Computed properties of PtGe4Se2Te3 (Cm)

This crystal was built from SnGe4Se2Te3 (Cm; itself made from GeTe by substitution) by replacing Sn by Pt.

How was it computed?
GPAW relaxed the cell in PBEsol, with GPAW's PBE PAW data sets, plane waves to 550 eV, Gaussian smearing of 0.1 eV. That geometry also served for LAK (VASP). A copy was also relaxed with the machine-learned potential PET-MAD-S 1.6.

Computing times, on virtual CPUs of a shared server
Method | k-points | One run
PBEsol (GPAW) | 9×9×2 | 3.3 min on 2 CPUs
LAK (VASP) | 9×9×2 | not given
HSE06 (VASP) | 5×5×1 | not given
PET-MAD-S 1.6 | n/a | under 1 s on 1 CPU
One run is the wall time to compute the 10-atom cell from scratch, at fixed geometry with those k-points, plus any analysis of its bands, orbitals and charges, which differs between methods.

The relaxed crystal lies within 0.1 Å of the higher symmetry R3m. In a test of crystals so near a higher symmetry, about one in twenty had stopped over 1 meV per atom short of its minimum. The density of states is a broadened average over interpolated bands, and can be 20% or more from the value at the Fermi level itself.

What does the calculation predict?
Formation energy (eV/atom): PBEsol gives −0.145, PET-MAD-S 1.6 gives −0.091
Volume per atom (Å³): PBEsol gives 22.63, PET-MAD-S 1.6 gives 23.98
Bulk modulus (GPa): PET-MAD-S 1.6 gives 49
Density of states at E_F (states/eV per atom): PBEsol gives 0.58, LAK gives 0.50

It has no band gap in PBEsol.

What is known of its stability?
At 0 K, PET-MAD-S 1.6 finds no imaginary vibration in a supercell of 40 atoms.

Where are the atoms?
The crystal is monoclinic (Cm). Its primitive cell in extended XYZ format, in Å:
10
Lattice="-3.4727 -2.0124 0.0788 -3.4727 2.0124 0.0788 1.9548 0 -16.237" pbc="T T T"
Ge -4.88 0 -15.959
Ge -2.307 0 -3.335
Ge -4.724 0 -6.385
Ge -0.168 0 -9.583
Se 0.009 0 -4.968
Se -2.364 0 -8.048
Pt -2.499 0 -12.772
Te -4.559 0 -1.512
Te -4.752 0 -11.275
Te -0.225 0 -14.283